Relaxed structures: Ga2TeSe

Sheets with different numbers of (0001) layers were taken from layered Ga2TeSe, stacked as in the bulk. Indices refer to the conventional cell of the ordered crystal (P63mc). Each sheet stands free in vacuum, and its atoms and in-plane lattice relaxed.

Ga2TeSe (P63mc), relaxed in r2SCAN+D3(BJ) (VASP):
{"group": "P6_3mc", "cell": {"a": 3.921, "c": 32.929}, "sites": [["Ga", "2a", 0, 0, 0.0397], ["Ga", "2a", 0, 0, 0.466], ["Ga", "2b", "1/3", "2/3", 0.2157], ["Ga", "2b", "1/3", "2/3", 0.2894], ["Se", "2a", 0, 0, 0.3224], ["Se", "2b", "1/3", "2/3", 0.5727], ["Te", "2a", 0, 0, 0.1757], ["Te", "2b", "1/3", "2/3", 0.4259]]}
